Relaxed structures: Sc3S2

Films of Sc3S2 with (11-20) faces were cut to different thicknesses. Each has the bulk's composition, and bare surfaces. The in-plane lattice was held at the bulk's, and all atoms relaxed.

The (11-20) surface of Sc3S2 (R-3m), 3.6 Å film, relaxed in r2SCAN:
10
Lattice="9.0071 0.0072 0 -1.4379 6.0544 0 0 0 14.7762" pbc="T T F"
S 7.23 0.823 6.332
S 0.339 5.239 6.332
Sc 2.814 1.449 6.789
Sc 4.756 4.613 6.789
Sc -0.719 3.027 6.91
Sc 0 0 7.866
Sc 5.474 1.586 7.987
Sc 2.095 4.476 7.987
S 1.058 2.212 8.444
S 6.511 3.85 8.444

The (11-20) surface of Sc3S2 (R-3m), 3.6 Å film, relaxed in PBEsol:
10
Lattice="8.875 -0.0003 0 -1.4218 5.9867 0 0 0 14.7762" pbc="T T F"
S 7.102 0.815 6.314
S 0.351 5.171 6.314
Sc 2.753 1.433 6.769
Sc 4.7 4.553 6.769
Sc -0.711 2.993 6.938
Sc 0 0 7.838
Sc 5.411 1.56 8.008
Sc 2.042 4.427 8.008
S 1.062 2.178 8.462
S 6.391 3.809 8.462

The (11-20) surface of Sc3S2 (R-3m), 5.3 Å film, relaxed in r2SCAN:
15
Lattice="9.0071 0.0072 0 -1.4379 6.0544 0 0 0 16.5523" pbc="T T F"
S 7.298 0.739 6.334
S 0.271 5.323 6.334
Sc 2.787 1.477 6.727
Sc -0.719 3.027 6.667
Sc 4.783 4.585 6.727
Sc 0 0 8.276
Sc 5.641 1.276 8.276
S 1.017 2.35 8.276
S 6.552 3.712 8.276
Sc 1.928 4.785 8.276
Sc 2.787 1.477 9.825
Sc 4.783 4.585 9.825
Sc -0.719 3.027 9.885
S 7.298 0.739 10.218
S 0.271 5.323 10.218

The (11-20) surface of Sc3S2 (R-3m), 5.3 Å film, relaxed in PBEsol:
15
Lattice="8.875 -0.0003 0 -1.4218 5.9867 0 0 0 16.5523" pbc="T T F"
S 7.185 0.717 6.336
S 0.268 5.27 6.336
Sc 2.737 1.47 6.749
Sc -0.711 2.993 6.669
Sc 4.716 4.516 6.749
Sc 0 0 8.276
Sc 5.591 1.265 8.276
S 0.991 2.324 8.276
S 6.462 3.662 8.276
Sc 1.862 4.721 8.276
Sc 2.737 1.47 9.803
Sc 4.716 4.516 9.803
Sc -0.711 2.993 9.884
S 7.185 0.717 10.216
S 0.268 5.27 10.216

The (11-20) surface of Sc3S2 (R-3m), 7.1 Å film, relaxed in r2SCAN:
20
Lattice="9.0071 0.0072 0 -1.4379 6.0544 0 0 0 18.3285" pbc="T T F"
S 7.277 0.754 6.313
S 0.293 5.307 6.313
Sc 2.812 1.464 6.718
Sc -0.719 3.027 6.685
Sc 4.757 4.597 6.718
Sc 0 0 8.213
Sc 5.565 1.297 8.276
S 1.022 2.355 8.266
S 6.547 3.707 8.266
Sc 2.005 4.765 8.276
S 7.266 0.68 10.062
Sc 2.723 1.738 10.053
Sc -0.719 3.027 10.115
Sc 4.846 4.324 10.053
S 0.303 5.382 10.062
Sc 0 0 11.644
Sc 5.476 1.57 11.611
Sc 2.093 4.492 11.611
S 1.012 2.28 12.016
S 6.558 3.782 12.016

The (11-20) surface of Sc3S2 (R-3m), 7.1 Å film, relaxed in PBEsol:
20
Lattice="8.875 -0.0003 0 -1.4218 5.9867 0 0 0 18.3285" pbc="T T F"
S 7.155 0.738 6.32
S 0.299 5.249 6.32
Sc 2.751 1.455 6.743
Sc -0.711 2.993 6.703
Sc 4.702 4.531 6.743
Sc 0 0 8.217
Sc 5.507 1.279 8.281
S 1.003 2.333 8.286
S 6.45 3.654 8.286
Sc 1.946 4.707 8.281
S 7.161 0.66 10.043
Sc 2.657 1.714 10.048
Sc 4.796 4.273 10.048
S 0.292 5.326 10.043
Sc -0.711 2.993 10.112
Sc 0 0 11.625
Sc 5.413 1.538 11.586
Sc 2.04 4.448 11.586
S 1.01 2.255 12.009
S 6.444 3.731 12.009
